Relaxed structures: Sr2MgIn7

One point defect at a time was put into Sr2MgIn7: Ar interstitial; C interstitial. The perfect cell has 30 atoms. Its lattice was held, and the atoms relaxed.

Sr2MgIn7 (P-4m2), relaxed in PBEsol:
{"group": "P-4m2", "cell": {"a": 4.74, "c": 12.389}, "sites": [["In", "1b", 0.5, 0.5, 0], ["In", "1c", 0.5, 0.5, 0.5], ["In", "1d", 0, 0, 0.5], ["In", "2g", 0, 0.5, 0.1371], ["In", "2g", 0, 0.5, 0.3608], ["Mg", "1a", 0, 0, 0], ["Sr", "2g", 0, 0.5, 0.7473]]}

A neutral Ar interstitial in Sr2MgIn7 (P-4m2), 30-atom cell, relaxed in r2SCAN:
31
Lattice="4.7952 4.7952 0 -9.5904 4.7952 0 0 0 12.4227" pbc="T T T"
In -2.223 2.601 0.025
In 2.327 2.533 0.067
Mg -0.153 4.989 0.612
Mg -4.784 8.873 0.597
In -7.128 4.888 1.704
In -2.7 4.906 1.787
In 2.409 5.012 1.767
Sr 0.086 2.389 3.155
Sr -4.808 2.411 3.342
Sr -4.837 7.078 3.485
In -7.184 4.66 4.535
In -2.387 4.73 4.52
In 2.551 4.752 4.564
In 0.032 4.845 6.09
In -2.407 2.407 6.201
In -7.204 7.105 6.231
In -4.794 4.844 6.289
In -9.478 4.888 6.337
In -2.468 7.098 6.285
In -0.05 7.183 7.912
In -0.041 2.61 7.962
In -4.841 7.259 8.054
Sr 2.377 4.855 8.675
Sr -7.009 4.66 9.164
Sr -2.564 4.752 9.207
Ar -0.138 0.394 10.63
In 0.167 3.479 10.73
In 0.173 6.703 10.711
In -4.844 6.652 10.878
Mg -4.838 4.314 12.42
In -2.364 7.18 12.403

A neutral Ar interstitial in Sr2MgIn7 (P-4m2), 30-atom cell, relaxed in PBEsol:
31
Lattice="4.74 4.74 0 -9.4799 4.74 0 0 0 12.3885" pbc="T T T"
In 2.286 2.474 0.101
In -2.157 2.609 0.076
Mg -4.69 8.729 0.641
Mg -0.211 4.944 0.682
In -6.958 4.81 1.701
In -2.821 4.936 1.765
In 2.381 4.96 1.76
Sr 0.116 2.356 3.168
Sr -4.719 2.415 3.352
Sr -4.794 7.058 3.562
In -7.074 4.629 4.512
In -2.324 4.732 4.457
In 2.524 4.765 4.548
In 0.028 4.763 6.079
In -2.389 2.443 6.187
In -7.146 7.045 6.19
In -4.717 4.746 6.271
In -9.356 4.801 6.311
In -2.44 7.034 6.274
In -0.067 7.065 7.922
In -0.052 2.531 7.97
In -4.809 7.128 8.023
Sr 2.353 4.772 8.568
Sr -6.984 4.605 9.124
Sr -2.53 4.675 9.183
Ar -0.255 0.394 10.621
In 0.218 3.463 10.719
In 0.28 6.542 10.68
In -4.81 6.588 10.835
Mg -4.783 4.206 12.272
In -2.308 7.089 12.276

A neutral C interstitial in Sr2MgIn7 (P-4m2), 30-atom cell, relaxed in r2SCAN:
31
Lattice="4.7952 4.7952 0 -9.5904 4.7952 0 0 0 12.4227" pbc="T T T"
Mg -4.784 4.811 0.007
Mg -0.011 4.779 0.007
Mg 0 0 0.068
In 2.398 2.398 0.376
In -7.169 4.715 1.718
In -2.398 4.795 1.654
In 2.374 4.875 1.718
Sr -4.795 2.398 3.135
Sr -0.01 2.406 3.169
Sr -4.785 7.184 3.169
In -2.398 4.795 4.407
In -7.181 4.813 4.476
In 2.386 4.777 4.476
In -2.472 2.409 6.127
In -2.323 7.181 6.127
In 0 0 6.151
In 2.398 2.398 6.229
In -4.774 4.765 6.167
In -0.021 4.825 6.167
In -0.127 2.406 7.821
In -4.668 7.185 7.821
In -4.795 2.398 7.931
Sr 2.383 4.685 9.216
Sr -7.178 4.905 9.216
Sr -2.398 4.795 9.255
In 0.138 2.347 10.61
C 2.398 2.398 10.576
In -4.933 7.243 10.61
In -4.795 2.398 10.724
In -2.327 2.408 12.372
In -2.469 7.182 12.372

A neutral C interstitial in Sr2MgIn7 (P-4m2), 30-atom cell, relaxed in PBEsol:
31
Lattice="4.74 4.74 0 -9.4799 4.74 0 0 0 12.3885" pbc="T T T"
Mg 0 4.717 0
Mg -4.74 4.763 0
Mg 0 0 0.072
In 2.37 2.37 0.387
In -2.37 4.74 1.647
In -7.083 4.645 1.725
In 2.343 4.835 1.725
Sr -4.74 2.37 3.134
Sr -0.011 2.377 3.157
Sr -4.729 7.103 3.157
In -2.37 4.74 4.38
In 2.355 4.705 4.459
In -7.095 4.775 4.459
In 0 0 6.129
In -2.447 2.378 6.098
In -2.293 7.102 6.098
In 2.37 2.37 6.237
In -4.712 4.717 6.15
In -0.027 4.763 6.15
In -0.139 2.373 7.812
In -4.601 7.107 7.812
In -4.74 2.37 7.915
Sr 2.351 4.629 9.189
Sr -2.37 4.74 9.227
Sr -7.091 4.851 9.189
In 0.126 2.315 10.58
C 2.37 2.37 10.556
In -4.865 7.165 10.58
In -4.74 2.37 10.689
In -2.298 2.382 12.329
In -2.442 7.098 12.329
